Relaxed structures from a DFT study of Ta on Ge's site in GeTe (R3m)

They can include metastable forms and reference structures, such as a clean host or a free molecule. Learned potentials proposed many of the starting structures, and made any amorphous part.

A periodic cell (Ge24TaTe25, charge -1, atomic moments summing to 1.2 μB), relaxed in r2SCAN+rVV10:
50
Lattice="0 0 -10.8076 10.4285 6.0209 -3.6025 0 -12.0418 -3.6025" pbc="T T T"
Ge 8.2 -4.746 -14.593
Ge 10.422 -1.315 -14.624
Te 0.066 -9.554 -13.05
Te 2.156 -6.009 -13.001
Te 6.308 -6.032 -12.982
Te 8.4 -2.422 -13.023
Te 6.28 1.202 -12.987
Te 8.252 4.749 -12.973
Te 4.255 -2.396 -12.949
Ge 4.19 0.035 -10.983
Ge 6.368 3.662 -11.007
Ge 4.209 -7.236 -10.925
Ge 6.331 -3.675 -10.878
Ge 2.061 -3.628 -10.934
Ge 8.36 0.002 -10.878
Te 2.111 -8.424 -9.418
Te 4.209 -4.829 -9.402
Te 8.389 -4.836 -9.351
Te 0.056 -4.745 -9.361
Te 2.204 -1.214 -9.446
Te 6.317 -1.17 -9.4
Te 8.37 2.439 -9.379
Te 4.09 2.343 -9.305
Te 10.425 6.007 -8.947
Ta 0.06 0.018 -8.085
Ge 6.232 -6.045 -7.359
Ge 0.004 -2.592 -7.388
Ge 4.083 -2.384 -7.42
Ge 8.338 4.8 -7.365
Ge 0.021 -9.63 -7.279
Ge 2.096 -6.022 -7.299
Ge 8.333 -2.45 -7.33
Ge 6.281 1.216 -7.32
Ge 2.28 1.3 -7.348
Ge 10.422 1.277 -7.273
Te 4.196 -7.229 -5.782
Te 2.116 -3.578 -5.816
Te 6.365 -3.629 -5.759
Te 4.201 -0.006 -5.816
Te 8.364 0.015 -5.796
Te 0.069 -7.18 -5.741
Te 6.263 3.601 -5.667
Ge 2.14 -8.458 -3.777
Ge 8.325 2.374 -3.755
Ge 4.193 -4.831 -3.674
Ge 2.108 -1.208 -3.68
Ge 6.271 -1.221 -3.699
Ge 4.186 2.4 -3.738
Te 0.019 -2.377 -2.148
Te 2.117 1.207 -2.129

A periodic cell (Ge24TaTe25, charge -2, atomic moments summing to 0.6 μB), relaxed in r2SCAN+rVV10:
50
Lattice="0 0 -10.8076 10.4285 6.0209 -3.6025 0 -12.0418 -3.6025" pbc="T T T"
Te 10.249 -3.934 -16.76
Ge 4.221 -4.992 -14.456
Ge 8.384 -4.79 -14.49
Ge 10.373 -1.184 -14.472
Te 2.058 -6.14 -12.971
Te 4.232 -2.444 -12.998
Te 8.336 -2.399 -12.952
Te 10.414 1.172 -12.958
Te 6.22 -6.08 -12.886
Te 6.141 1.168 -12.85
Te 8.271 4.76 -12.589
Ge 4.172 0.036 -11.066
Ge 4.147 -7.278 -10.911
Ge 6.144 -3.605 -10.903
Ge 8.23 0.11 -10.854
Ge 2.102 -3.722 -10.768
Ge 6.114 3.515 -10.772
Te 1.73 -1.218 -9.557
Te 2.064 -8.467 -9.396
Te 8.505 -4.438 -9.375
Te 6.151 -1.186 -9.368
Te 4.23 -4.855 -9.317
Te 4.082 2.344 -9.3
Te 8.285 2.388 -9.285
Te 10.403 5.992 -9.292
Ge 0.08 -9.521 -7.426
Ge 6.967 -6.11 -7.445
Ge 2.075 -6.058 -7.275
Ge 4.177 -2.483 -7.27
Ge 0.06 -2.405 -7.288
Ge 1.957 1.114 -7.314
Ge 10.39 1.083 -7.302
Ge 6.211 1.193 -7.309
Ge 8.268 -2.36 -7.164
Ge 8.439 4.861 -6.365
Te 0.011 -7.172 -5.791
Te 4.142 -0.016 -5.789
Te 2.105 -3.64 -5.749
Te 6.234 -3.626 -5.75
Te 8.348 0.053 -5.718
Te 4.092 -7.325 -5.644
Te 6.009 3.459 -5.52
Ta 9.829 5.662 -4.069
Ge 2.131 -8.467 -3.859
Ge 2.232 -1.211 -3.825
Ge 8.63 3.047 -3.846
Ge 6.229 -1.216 -3.674
Ge 4.154 2.385 -3.65
Te 0.418 -2.475 -2.172
Te 1.711 0.977 -1.993

A periodic cell (Ge24TaTe25, atomic moments summing to 1.8 μB), relaxed in r2SCAN+rVV10:
50
Lattice="0 0 -10.8076 10.4285 6.0209 -3.6025 0 -12.0418 -3.6025" pbc="T T T"
Ge 8.177 -4.734 -14.577
Ge 10.418 -1.311 -14.616
Te 0.046 -9.546 -13.059
Te 2.151 -6.008 -12.998
Te 6.313 -6.019 -13.005
Te 8.4 -2.424 -13.022
Te 6.286 1.197 -12.99
Te 8.263 4.755 -13.004
Te 4.25 -2.407 -12.945
Ge 4.202 0.016 -10.961
Ge 6.406 3.683 -11.037
Ge 4.19 -7.231 -10.899
Ge 6.325 -3.668 -10.871
Ge 2.047 -3.641 -10.935
Ge 8.356 -0.001 -10.88
Te 2.201 -1.236 -9.452
Te 2.109 -8.419 -9.408
Te 0.042 -4.757 -9.364
Te 4.208 -4.82 -9.4
Te 6.316 -1.176 -9.398
Te 8.385 2.435 -9.398
Te 8.395 -4.824 -9.35
Te 4.113 2.358 -9.329
Ta 0.057 0.018 -8.144
Ge 6.217 -6.029 -7.353
Ge 0.003 -2.612 -7.367
Ge 4.082 -2.386 -7.412
Ge 2.323 1.325 -7.358
Ge 0.016 -9.616 -7.274
Ge 2.092 -6.026 -7.282
Ge 8.315 -2.453 -7.331
Ge 6.275 1.198 -7.296
Ge 10.425 1.268 -7.264
Ge 8.352 4.809 -7.328
Te 4.193 -7.222 -5.785
Te 2.114 -3.58 -5.816
Te 6.345 -3.634 -5.764
Te 4.206 -0.008 -5.805
Te 8.367 0.013 -5.794
Te 0.058 -7.18 -5.739
Te 6.28 3.608 -5.714
Te 0.04 0.008 -5.394
Ge 2.13 -8.438 -3.757
Ge 4.188 -4.833 -3.675
Ge 2.122 -1.224 -3.674
Ge 6.266 -1.224 -3.68
Ge 4.145 2.376 -3.701
Ge 8.334 2.353 -3.748
Te 0.03 -2.376 -2.146
Te 2.106 1.199 -2.135

A periodic cell (Ge24TaTe25, charge +2, atomic moments summing to 0.6 μB), relaxed in r2SCAN+rVV10:
50
Lattice="0 0 -10.8076 10.4285 6.0209 -3.6025 0 -12.0418 -3.6025" pbc="T T T"
Ge 8.168 -4.712 -14.559
Ge 10.421 -1.332 -14.626
Te 0.062 -9.545 -13.049
Te 2.152 -6.005 -12.999
Te 6.325 -6.017 -13.027
Te 4.229 -2.408 -12.959
Te 8.386 -2.423 -13.048
Te 6.293 1.194 -12.993
Te 8.314 4.783 -13.031
Ge 6.448 3.711 -11.069
Ge 4.228 0.027 -10.966
Ge 4.183 -7.24 -10.891
Ge 2.039 -3.637 -10.936
Ge 6.325 -3.647 -10.855
Ge 8.354 0.012 -10.87
Te 2.117 -8.416 -9.424
Te 4.213 -4.829 -9.407
Te 0.05 -4.747 -9.357
Te 2.205 -1.219 -9.449
Te 6.318 -1.179 -9.398
Te 8.39 2.447 -9.425
Te 8.377 -4.827 -9.333
Te 4.094 2.346 -9.314
Te 10.421 5.999 -9.049
Ta 0.063 0.023 -8.14
Ge 6.197 -5.989 -7.364
Ge 4.056 -2.37 -7.429
Ge 2.351 1.342 -7.36
Ge 2.097 -6.038 -7.29
Ge 0.017 -2.63 -7.347
Ge 8.316 -2.465 -7.331
Ge 6.268 1.195 -7.29
Ge 8.304 4.779 -7.261
Ge 0.003 -9.621 -7.229
Te 0.049 -7.2 -5.755
Te 4.195 -7.21 -5.787
Te 2.109 -3.594 -5.841
Te 6.357 -3.632 -5.756
Te 4.211 -0.001 -5.824
Te 8.367 0.02 -5.803
Te 6.267 3.6 -5.717
Ge 2.154 -8.423 -3.76
Ge 8.358 2.312 -3.76
Ge 4.199 -4.841 -3.665
Ge 6.259 -1.214 -3.687
Ge 4.14 2.375 -3.673
Ge 0.014 -4.765 -3.648
Ge 2.114 -1.233 -3.625
Te 0.019 -2.394 -2.129
Te 2.088 1.19 -2.126

A periodic cell (Ge49TaTe50, charge +3), relaxed in r2SCAN+rVV10:
100
Lattice="10.4285 -6.0209 -7.205 0 12.0418 -7.205 10.4285 6.0209 7.205" pbc="T T T"
Ta 10.41 6.052 -11.811
Ge 10.412 3.375 -10.92
Ge 8.118 7.331 -10.845
Ge 12.711 7.323 -10.836
Te 10.414 -1.181 -9.387
Te 8.331 2.456 -9.435
Te 12.493 2.461 -9.44
Te 6.225 6.07 -9.423
Te 14.605 6.067 -9.418
Te 4.143 9.69 -9.371
Te 8.316 9.679 -9.431
Te 12.512 9.683 -9.426
Te 16.691 9.692 -9.371
Te 10.421 6.081 -9.152
Ge 10.421 1.136 -7.27
Ge 8.33 4.741 -7.262
Ge 12.512 4.738 -7.262
Ge 6.256 8.39 -7.253
Ge 14.579 8.386 -7.259
Ge 10.417 8.463 -7.173
Ge 8.341 12.031 -7.205
Ge 12.497 12.029 -7.208
Te 10.416 -3.507 -5.831
Te 8.329 0.047 -5.795
Te 12.503 0.041 -5.795
Te 6.239 3.647 -5.778
Te 10.416 3.649 -5.786
Te 14.593 3.644 -5.774
Te 4.162 7.263 -5.81
Te 8.322 7.263 -5.772
Te 12.507 7.266 -5.772
Te 16.664 7.26 -5.812
Te 2.093 10.834 -5.829
Te 18.74 10.833 -5.833
Te 6.251 10.896 -5.772
Te 14.574 10.894 -5.775
Te 10.416 10.925 -5.716
Ge 10.422 -1.269 -3.734
Ge 2.067 5.925 -3.663
Ge 18.769 5.923 -3.663
Ge 4.128 9.597 -3.74
Ge 12.52 9.556 -3.65
Ge 16.708 9.592 -3.737
Ge 6.304 13.214 -3.657
Ge 14.536 13.214 -3.655
Ge 6.202 -1.222 -3.642
Ge 14.635 -1.222 -3.642
Ge 4.115 2.344 -3.639
Ge 8.326 2.328 -3.626
Ge 12.512 2.324 -3.627
Ge 16.725 2.346 -3.637
Ge 10.42 5.94 -3.618
Ge 6.221 5.966 -3.63
Ge 14.616 5.967 -3.628
Ge 8.323 9.554 -3.645
Ge 10.42 13.293 -3.596
Te 2.067 1.228 -2.154
Te 6.22 1.228 -2.158
Te 10.412 1.243 -2.183
Te 14.613 1.227 -2.159
Te 4.127 4.843 -2.166
Te 8.306 4.845 -2.155
Te 12.523 4.839 -2.154
Te 16.701 4.845 -2.166
Te 6.221 8.47 -2.182
Te 10.417 8.467 -2.163
Te 14.605 8.47 -2.179
Te 8.331 12.091 -2.175
Te 12.501 12.09 -2.175
Te 18.766 1.228 -2.147
Te 10.417 15.728 -2.134
Ge 4.206 -0.016 -0.058
Ge 16.63 -0.023 -0.057
Ge 2.132 3.567 -0.075
Ge 10.423 3.553 -0.079
Ge 18.709 3.572 -0.073
Ge 8.338 7.14 -0.057
Ge 12.5 7.138 -0.054
Ge 10.422 10.684 -0.065
Ge 8.351 14.337 -0.074
Ge 12.485 14.34 -0.073
Ge 6.279 3.591 -0.008
Ge 14.555 3.588 -0.007
Ge 4.184 7.187 -0.042
Ge 16.662 7.186 -0.041
Ge 6.258 10.743 -0.043
Ge 14.575 10.75 -0.04
Te 8.331 2.459 1.422
Te 12.5 2.457 1.423
Te 10.415 6.044 1.413
Te 6.244 6.059 1.43
Te 14.588 6.058 1.427
Te 8.337 9.65 1.429
Te 12.497 9.647 1.432
Te 4.092 2.411 1.484
Te 16.741 2.407 1.482
Te 10.415 13.307 1.466
Ge 8.355 4.785 3.601
Ge 12.485 4.782 3.596
Ge 10.418 8.332 3.579

A periodic cell (Ge49TaTe50, charge +1, atomic moments summing to 1.2 μB), relaxed in r2SCAN+rVV10:
100
Lattice="10.4285 -6.0209 -7.205 0 12.0418 -7.205 10.4285 6.0209 7.205" pbc="T T T"
Ta 10.414 6.086 -11.752
Ge 10.418 3.437 -10.899
Ge 8.172 7.336 -10.84
Ge 12.659 7.332 -10.839
Te 10.414 -1.166 -9.404
Te 8.326 2.479 -9.44
Te 12.503 2.478 -9.439
Te 6.254 6.079 -9.422
Te 14.575 6.077 -9.418
Te 4.15 9.695 -9.382
Te 8.323 9.692 -9.43
Te 12.506 9.692 -9.428
Te 16.684 9.697 -9.381
Te 10.417 6.059 -9.046
Ge 10.422 1.156 -7.275
Ge 8.324 4.742 -7.295
Ge 12.516 4.739 -7.295
Ge 14.571 8.389 -7.251
Ge 6.263 8.392 -7.247
Ge 10.418 8.415 -7.199
Ge 8.353 12.03 -7.212
Ge 12.486 12.032 -7.214
Te 10.417 -3.5 -5.865
Te 8.335 0.05 -5.811
Te 12.499 0.048 -5.81
Te 10.416 3.656 -5.797
Te 4.164 7.268 -5.811
Te 8.32 7.257 -5.764
Te 12.509 7.259 -5.766
Te 16.663 7.267 -5.813
Te 2.108 10.844 -5.844
Te 18.727 10.844 -5.846
Te 6.248 10.904 -5.785
Te 14.581 10.904 -5.787
Te 6.217 3.635 -5.738
Te 14.618 3.636 -5.739
Te 10.418 10.925 -5.725
Ge 10.421 -1.277 -3.766
Ge 4.109 9.631 -3.776
Ge 16.73 9.63 -3.776
Ge 6.213 -1.218 -3.657
Ge 14.626 -1.217 -3.657
Ge 8.332 2.327 -3.665
Ge 12.508 2.33 -3.668
Ge 4.142 2.359 -3.664
Ge 16.698 2.356 -3.663
Ge 2.078 5.941 -3.667
Ge 18.759 5.943 -3.668
Ge 12.529 9.555 -3.651
Ge 6.286 13.209 -3.657
Ge 14.55 13.207 -3.661
Ge 10.419 5.933 -3.603
Ge 6.229 5.967 -3.646
Ge 14.613 5.968 -3.645
Ge 8.313 9.552 -3.647
Ge 10.419 13.271 -3.616
Te 2.065 1.24 -2.159
Te 6.235 1.239 -2.181
Te 10.417 1.247 -2.202
Te 14.598 1.24 -2.182
Te 18.768 1.237 -2.154
Te 8.303 4.837 -2.154
Te 12.531 4.836 -2.151
Te 4.138 4.855 -2.174
Te 16.695 4.853 -2.173
Te 6.224 8.469 -2.193
Te 10.418 8.465 -2.164
Te 14.606 8.47 -2.192
Te 8.327 12.093 -2.18
Te 12.504 12.094 -2.182
Te 10.417 15.719 -2.158
Ge 4.165 -0.017 -0.091
Ge 16.67 -0.017 -0.09
Ge 2.112 3.553 -0.112
Ge 10.419 3.556 -0.08
Ge 18.73 3.551 -0.116
Ge 8.333 7.158 -0.078
Ge 12.506 7.158 -0.075
Ge 10.42 10.724 -0.068
Ge 8.347 14.366 -0.066
Ge 12.49 14.371 -0.067
Ge 6.257 3.576 -0.009
Ge 14.581 3.578 -0.007
Ge 4.18 7.196 -0.046
Ge 16.663 7.195 -0.048
Ge 6.243 10.737 -0.048
Ge 14.596 10.738 -0.044
Te 8.32 2.467 1.426
Te 12.508 2.469 1.426
Te 6.241 6.064 1.419
Te 10.416 6.053 1.391
Te 14.592 6.063 1.417
Te 8.334 9.663 1.414
Te 12.498 9.66 1.419
Te 4.07 2.416 1.476
Te 16.765 2.414 1.476
Te 10.416 13.32 1.46
Ge 8.353 4.78 3.586
Ge 12.49 4.78 3.584
Ge 10.418 8.336 3.572

A periodic cell (Ge49TaTe50, charge -1, atomic moments summing to 1.2 μB), relaxed in r2SCAN+rVV10:
100
Lattice="10.4285 -6.0209 -7.205 0 12.0418 -7.205 10.4285 6.0209 7.205" pbc="T T T"
Ta 10.468 6.054 -11.616
Ge 8.169 7.284 -10.974
Ge 10.429 3.41 -10.909
Ge 12.646 7.353 -10.885
Te 10.411 -1.17 -9.39
Te 8.319 2.481 -9.413
Te 12.515 2.473 -9.412
Te 6.266 6.062 -9.387
Te 14.554 6.081 -9.393
Te 4.153 9.688 -9.372
Te 8.344 9.651 -9.416
Te 12.49 9.679 -9.428
Te 16.676 9.696 -9.378
Te 10.393 6.027 -8.949
Ge 10.419 1.153 -7.271
Ge 8.329 4.718 -7.324
Ge 12.508 4.745 -7.308
Ge 6.265 8.37 -7.234
Ge 10.4 8.39 -7.21
Ge 14.562 8.376 -7.239
Ge 8.353 11.99 -7.231
Ge 12.473 12.024 -7.206
Te 10.419 -3.536 -5.826
Te 8.331 0.04 -5.807
Te 12.496 0.043 -5.811
Te 10.414 3.655 -5.787
Te 4.16 7.263 -5.796
Te 16.661 7.27 -5.805
Te 2.117 10.84 -5.84
Te 6.236 10.893 -5.783
Te 14.575 10.899 -5.774
Te 18.723 10.877 -5.818
Te 6.193 3.621 -5.691
Te 14.625 3.629 -5.717
Te 12.5 7.25 -5.748
Te 8.315 7.251 -5.74
Te 10.416 10.918 -5.716
Ge 10.402 -1.303 -3.766
Ge 16.735 9.648 -3.766
Ge 4.096 9.654 -3.765
Ge 14.61 -1.228 -3.657
Ge 8.337 2.333 -3.688
Ge 12.488 2.334 -3.683
Ge 16.676 2.347 -3.687
Ge 4.166 2.351 -3.687
Ge 2.083 5.932 -3.65
Ge 6.222 5.948 -3.66
Ge 18.755 5.935 -3.654
Ge 14.598 5.961 -3.653
Ge 6.251 -1.248 -3.629
Ge 10.391 5.911 -3.622
Ge 8.307 9.563 -3.646
Ge 12.52 9.559 -3.633
Ge 6.271 13.188 -3.637
Ge 14.585 13.178 -3.635
Ge 10.418 13.255 -3.627
Te 2.065 1.232 -2.151
Te 6.244 1.244 -2.182
Te 10.409 1.247 -2.202
Te 14.581 1.247 -2.183
Te 18.76 1.233 -2.157
Te 4.139 4.846 -2.163
Te 12.511 4.847 -2.16
Te 16.68 4.848 -2.163
Te 6.22 8.469 -2.193
Te 10.403 8.468 -2.157
Te 14.602 8.465 -2.188
Te 8.322 12.102 -2.161
Te 12.498 12.086 -2.176
Te 10.419 15.711 -2.173
Te 8.274 4.826 -2.145
Ge 4.158 -0.006 -0.1
Ge 16.665 -0.017 -0.085
Ge 2.106 3.514 -0.115
Ge 10.424 3.541 -0.075
Ge 18.721 3.512 -0.107
Ge 14.587 3.56 -0.088
Ge 8.323 7.158 -0.067
Ge 12.519 7.163 -0.07
Ge 6.221 10.734 -0.056
Ge 10.424 10.711 -0.071
Ge 12.506 14.394 -0.056
Ge 6.245 3.542 -0.049
Ge 4.179 7.188 -0.048
Ge 16.661 7.19 -0.044
Ge 14.634 10.74 -0.043
Ge 8.343 14.408 -0.042
Te 16.699 2.435 1.446
Te 8.312 2.455 1.411
Te 12.516 2.465 1.414
Te 6.239 6.051 1.424
Te 10.415 6.053 1.392
Te 14.589 6.059 1.416
Te 8.326 9.665 1.42
Te 12.495 9.668 1.422
Te 4.06 2.413 1.492
Te 10.416 13.334 1.47
Ge 8.348 4.771 3.572
Ge 12.501 4.773 3.578
Ge 10.42 8.325 3.57

A periodic cell (Ge49TaTe50, charge -3), relaxed in r2SCAN+rVV10:
100
Lattice="10.4285 -6.0209 -7.205 0 12.0418 -7.205 10.4285 6.0209 7.205" pbc="T T T"
Ge 10.437 3.542 -10.86
Ge 12.491 7.168 -10.843
Ge 8.342 7.231 -10.725
Te 4.248 9.687 -9.465
Te 10.483 -1.066 -9.427
Te 14.569 6.072 -9.362
Te 8.346 2.466 -9.319
Te 12.532 2.476 -9.331
Te 6.237 6.061 -9.309
Te 10.445 6.071 -9.299
Te 8.329 9.716 -9.309
Te 12.49 9.66 -9.302
Te 16.522 9.562 -9.21
Ge 4.084 11.97 -7.274
Ge 8.324 -2.333 -7.223
Ge 10.487 1.183 -7.229
Ge 4.239 4.814 -7.232
Ge 8.361 4.782 -7.201
Ge 12.487 4.768 -7.171
Ge 16.661 4.833 -7.154
Ge 10.408 8.313 -7.189
Ge 2.114 8.363 -7.168
Ge 6.29 8.414 -7.196
Ge 14.637 8.4 -7.139
Ge 12.554 11.89 -7.131
Te 10.309 -3.828 -6.055
Te 1.791 10.932 -5.98
Te 6.172 10.9 -5.753
Te 12.488 -0.001 -5.741
Te 8.377 0.141 -5.735
Te 14.61 3.643 -5.702
Te 6.262 3.681 -5.729
Te 10.428 3.664 -5.701
Te 12.429 7.227 -5.672
Te 4.251 7.275 -5.682
Te 8.316 7.259 -5.713
Te 16.666 7.292 -5.672
Te 14.586 10.846 -5.664
Te 10.385 10.876 -5.701
Te 18.786 10.942 -5.364
Ge 14.715 6.073 -3.766
Ge 6.327 -1.327 -3.749
Ge 16.59 2.332 -3.696
Ge 18.771 6.008 -3.66
Ge 2.08 6.107 -3.723
Ge 12.633 9.647 -3.737
Ge 10.414 13.078 -3.699
Ge 14.636 13.149 -3.682
Ge 14.597 -1.301 -3.574
Ge 10.435 -1.229 -3.551
Ge 12.535 2.335 -3.584
Ge 4.188 2.364 -3.614
Ge 8.315 2.364 -3.57
Ge 6.217 5.984 -3.559
Ge 10.461 5.994 -3.552
Ge 4.18 9.615 -3.612
Ge 16.666 9.559 -3.59
Ge 6.229 13.239 -3.615
Ge 8.336 9.636 -3.543
Te 1.986 1.223 -2.193
Te 18.992 1.681 -2.22
Te 16.672 4.895 -2.192
Te 8.326 12.13 -2.153
Te 12.52 12.076 -2.189
Te 10.924 15.657 -2.179
Te 6.22 1.246 -2.121
Te 10.406 1.23 -2.129
Te 14.616 1.227 -2.109
Te 4.131 4.871 -2.111
Te 8.312 4.872 -2.07
Te 12.515 4.856 -2.127
Te 6.205 8.506 -2.081
Te 10.407 8.513 -2.101
Te 14.587 8.483 -2.117
Ge 17.564 -0.085 -0.33
Ge 8.711 15.258 -0.232
Ge 2.021 3.497 -0.108
Ge 6.233 3.528 -0.055
Ge 12.491 7.154 -0.088
Ge 16.749 7.215 -0.075
Ge 10.437 10.854 -0.057
Ge 8.304 0.056 0.045
Ge 10.454 3.601 -0.021
Ge 14.689 3.557 -0.043
Ge 4.203 7.111 -0.008
Ge 8.362 7.18 -0.012
Te 4.098 2.427 1.418
Te 12.567 2.47 1.44
Te 16.739 2.466 1.448
Te 14.633 6.13 1.408
Te 12.525 9.725 1.397
Te 8.327 2.47 1.463
Te 6.267 6.052 1.499
Te 10.436 6.085 1.481
Te 8.358 9.731 1.457
Te 10.448 13.355 1.476
Ge 12.737 4.77 3.328
Ge 10.606 8.556 3.363
Ge 8.566 4.922 4.343
Ta 9.851 5.716 6.691

A periodic cell (Ge49TaTe50, atomic moments summing to 1.8 μB), relaxed in r2SCAN+rVV10:
100
Lattice="10.4285 -6.0209 -7.205 0 12.0418 -7.205 10.4285 6.0209 7.205" pbc="T T T"
Ta 10.489 6.078 -11.69
Ge 8.163 7.281 -10.979
Ge 10.451 3.439 -10.888
Ge 12.695 7.348 -10.845
Te 10.432 -1.16 -9.395
Te 8.35 2.488 -9.433
Te 12.531 2.478 -9.429
Te 6.275 6.067 -9.399
Te 14.603 6.087 -9.403
Te 4.169 9.693 -9.379
Te 8.358 9.655 -9.428
Te 12.531 9.697 -9.428
Te 16.7 9.701 -9.376
Te 10.446 6.058 -8.997
Ge 10.442 1.159 -7.27
Ge 8.372 4.745 -7.304
Ge 12.533 4.761 -7.299
Ge 6.288 8.378 -7.25
Ge 10.423 8.409 -7.206
Ge 14.593 8.387 -7.243
Ge 8.373 12.002 -7.238
Ge 12.496 12.03 -7.213
Te 2.135 10.827 -5.857
Te 10.433 -3.509 -5.845
Te 8.349 0.052 -5.807
Te 12.519 0.06 -5.804
Te 10.446 3.661 -5.78
Te 4.184 7.269 -5.806
Te 12.528 7.26 -5.755
Te 16.686 7.273 -5.809
Te 6.267 10.897 -5.788
Te 14.593 10.905 -5.78
Te 18.735 10.874 -5.815
Te 6.227 3.646 -5.734
Te 14.641 3.643 -5.723
Te 8.337 7.261 -5.749
Te 10.434 10.926 -5.722
Ge 10.426 -1.283 -3.757
Ge 4.126 9.649 -3.775
Ge 16.748 9.647 -3.767
Ge 14.648 -1.219 -3.661
Ge 8.343 2.332 -3.665
Ge 12.522 2.343 -3.663
Ge 4.17 2.356 -3.677
Ge 16.71 2.361 -3.672
Ge 2.095 5.938 -3.668
Ge 18.778 5.943 -3.664
Ge 14.619 5.977 -3.653
Ge 6.31 13.205 -3.651
Ge 6.264 -1.247 -3.639
Ge 10.42 5.923 -3.624
Ge 6.242 5.965 -3.648
Ge 8.33 9.571 -3.644
Ge 12.539 9.563 -3.635
Ge 14.595 13.19 -3.646
Ge 10.439 13.272 -3.624
Te 2.089 1.242 -2.159
Te 6.252 1.245 -2.176
Te 18.785 1.242 -2.157
Te 10.429 1.253 -2.198
Te 14.616 1.255 -2.171
Te 4.151 4.859 -2.169
Te 12.531 4.86 -2.16
Te 16.704 4.862 -2.165
Te 6.239 8.479 -2.194
Te 10.424 8.473 -2.156
Te 14.623 8.477 -2.185
Te 8.344 12.107 -2.163
Te 12.513 12.091 -2.18
Te 10.439 15.722 -2.169
Te 8.3 4.841 -2.146
Ge 4.188 -0.025 -0.089
Ge 16.682 -0.012 -0.082
Ge 2.125 3.55 -0.096
Ge 18.725 3.542 -0.104
Ge 10.445 3.559 -0.081
Ge 14.589 3.576 -0.089
Ge 8.351 7.165 -0.077
Ge 12.535 7.168 -0.071
Ge 10.444 10.72 -0.074
Ge 12.522 14.373 -0.065
Ge 6.291 3.564 -0.031
Ge 4.203 7.203 -0.043
Ge 16.674 7.202 -0.043
Ge 6.264 10.741 -0.045
Ge 14.633 10.746 -0.048
Ge 8.368 14.404 -0.047
Te 16.708 2.445 1.446
Te 8.342 2.463 1.413
Te 12.525 2.475 1.408
Te 6.263 6.069 1.421
Te 10.435 6.063 1.395
Te 14.605 6.069 1.416
Te 8.354 9.669 1.424
Te 12.507 9.674 1.423
Te 4.082 2.42 1.495
Te 10.436 13.339 1.473
Ge 8.37 4.782 3.576
Ge 12.516 4.783 3.571
Ge 10.445 8.34 3.57

A periodic cell (Ge49TaTe50, charge +2, atomic moments summing to 0.6 μB), relaxed in r2SCAN+rVV10:
100
Lattice="10.4285 -6.0209 -7.205 0 12.0418 -7.205 10.4285 6.0209 7.205" pbc="T T T"
Ta 10.417 6.06 -11.71
Ge 10.416 3.369 -10.899
Ge 8.146 7.355 -10.842
Ge 12.69 7.352 -10.847
Te 10.414 -1.17 -9.391
Te 8.321 2.464 -9.415
Te 12.508 2.463 -9.416
Te 6.248 6.081 -9.409
Te 14.586 6.083 -9.411
Te 4.149 9.702 -9.368
Te 8.326 9.692 -9.42
Te 12.509 9.691 -9.419
Te 16.687 9.702 -9.363
Te 10.409 6.036 -9.071
Ge 10.423 1.148 -7.275
Ge 8.316 4.725 -7.269
Ge 12.523 4.732 -7.268
Ge 6.261 8.391 -7.24
Ge 10.425 8.432 -7.181
Ge 14.585 8.389 -7.238
Ge 8.347 12.032 -7.204
Ge 12.494 12.035 -7.201
Te 10.418 -3.502 -5.83
Te 8.334 0.049 -5.802
Te 12.5 0.049 -5.806
Te 6.227 3.635 -5.753
Te 14.606 3.642 -5.766
Te 10.416 3.656 -5.798
Te 4.161 7.264 -5.805
Te 8.325 7.26 -5.762
Te 12.51 7.262 -5.761
Te 16.674 7.265 -5.805
Te 2.083 10.84 -5.818
Te 18.753 10.842 -5.821
Te 6.249 10.904 -5.765
Te 14.585 10.904 -5.763
Te 10.419 10.924 -5.718
Ge 10.426 -1.273 -3.753
Ge 8.34 2.333 -3.651
Ge 12.506 2.328 -3.655
Ge 2.078 5.937 -3.658
Ge 18.761 5.937 -3.658
Ge 4.119 9.614 -3.741
Ge 16.72 9.614 -3.739
Ge 6.217 -1.212 -3.642
Ge 14.634 -1.211 -3.642
Ge 16.72 2.348 -3.644
Ge 4.131 2.351 -3.649
Ge 10.422 5.934 -3.606
Ge 6.23 5.961 -3.643
Ge 14.616 5.961 -3.637
Ge 8.32 9.555 -3.647
Ge 12.525 9.555 -3.649
Ge 6.299 13.217 -3.643
Ge 14.551 13.213 -3.641
Ge 10.424 13.28 -3.603
Te 2.064 1.238 -2.155
Te 6.237 1.244 -2.172
Te 10.422 1.249 -2.19
Te 14.6 1.239 -2.176
Te 18.776 1.238 -2.152
Te 4.141 4.849 -2.174
Te 16.694 4.848 -2.171
Te 6.222 8.475 -2.189
Te 10.419 8.467 -2.169
Te 14.61 8.468 -2.189
Te 8.335 12.094 -2.17
Te 12.502 12.094 -2.169
Te 8.301 4.841 -2.15
Te 12.534 4.835 -2.148
Te 10.418 15.722 -2.145
Ge 4.181 -0.019 -0.052
Ge 10.422 3.55 -0.072
Ge 2.117 3.551 -0.1
Ge 18.725 3.555 -0.085
Ge 8.337 7.151 -0.055
Ge 12.503 7.152 -0.058
Ge 6.254 10.743 -0.053
Ge 10.422 10.702 -0.061
Ge 8.354 14.349 -0.07
Ge 12.492 14.35 -0.074
Ge 16.657 -0.016 -0.041
Ge 6.28 3.588 -0.011
Ge 14.563 3.585 -0.008
Ge 4.181 7.187 -0.048
Ge 16.667 7.181 -0.048
Ge 14.597 10.743 -0.046
Te 8.326 2.465 1.429
Te 12.504 2.464 1.429
Te 10.416 6.048 1.405
Te 6.244 6.063 1.429
Te 14.587 6.06 1.424
Te 8.33 9.655 1.423
Te 12.503 9.656 1.424
Te 4.074 2.413 1.486
Te 16.752 2.417 1.49
Te 10.419 13.298 1.453
Ge 8.356 4.786 3.597
Ge 12.489 4.783 3.594
Ge 10.421 8.34 3.569
